Crystal record: AgTiAl2 (P-6m2)

This crystal was built from AgCuAl2 (P-6m2; itself made from AgAl by substitution) by replacing Cu by Ti.

Method
The geometry is from PBE (GPAW, 600 eV cutoff) under symmetry constraints. Values from the machine-learned potential PET-OMat-S follow a separate relaxation.

Computing times, on virtual CPUs of a shared server
Method | k-points | One run
PBE (GPAW) | 14×14×4 | 52 s on 2 CPUs
r2SCAN (VASP) | 14×14×4 | not given
PET-OMat-S | n/a | under 1 s on 1 CPU
One run is the wall time to compute the 4-atom cell from scratch, at fixed geometry with those k-points, plus any analysis of its bands, orbitals and charges, which differs between methods.

The plasma energy is the unscreened one, from the bands' slopes on the Fermi surface, which was sampled on a fine grid of its own, and not on the k-mesh. It is not the plasmon's energy, which is shifted by transitions between bands. Among metals that have been measured, Drude fits to optical data mostly come within 10% of such values for simple and noble metals. They are up to about 40% lower for transition metals and their compounds, and lower still for strongly correlated ones. The mean over directions is a root mean square, and can be far from the value in any one direction: here the values in the basal plane and along c differ by a factor of up to 2.0. The product ρλ of resistivity and mean free path follows from the Fermi surface alone, which was sampled on a fine grid of its own, and not on the k-mesh. It assumes one mean free path λ for all electrons, and gives neither ρ nor λ by itself. The smaller it is, the less resistivity a thin film's or wire's surfaces add. As a guide to real films it is rough: among metals that have been measured, fits to resistivity against thickness match it for some, and are larger for most, at times tenfold. The mean over directions is a harmonic one, and can be far from the value in any one direction: here the values in the basal plane and along c differ by a factor of up to 3.0.

Structure
data_AgTiAl2
_symmetry_space_group_name_H-M 'P-6m2'
_symmetry_Int_Tables_number 187
_cell_length_a 2.922
_cell_length_b 2.922
_cell_length_c 8.996
_cell_angle_alpha 90
_cell_angle_beta 90
_cell_angle_gamma 120
loop_
_atom_site_label
_atom_site_fract_x
_atom_site_fract_y
_atom_site_fract_z
Al1 0 0 0.2504
Ti1 0.6667 0.3333 0
Ag1 0.6667 0.3333 0.5

Stability
At 0 K, PET-OMat-S finds no imaginary vibration in a supercell of 64 atoms.

Properties
Formation energy (eV/atom): PBE gives −0.221, PET-OMat-S gives −0.213
Volume per atom (Å³): PBE gives 16.63, PET-OMat-S gives 16.64
Drude plasma energy (mean over directions), in eV: PBE gives 3.71
Resistivity times mean free path, ρλ (mean over directions), in 10⁻¹⁶ Ω m²: PBE gives 16.8

It has no band gap in PBE, and the states at the Fermi level are mainly Ti d.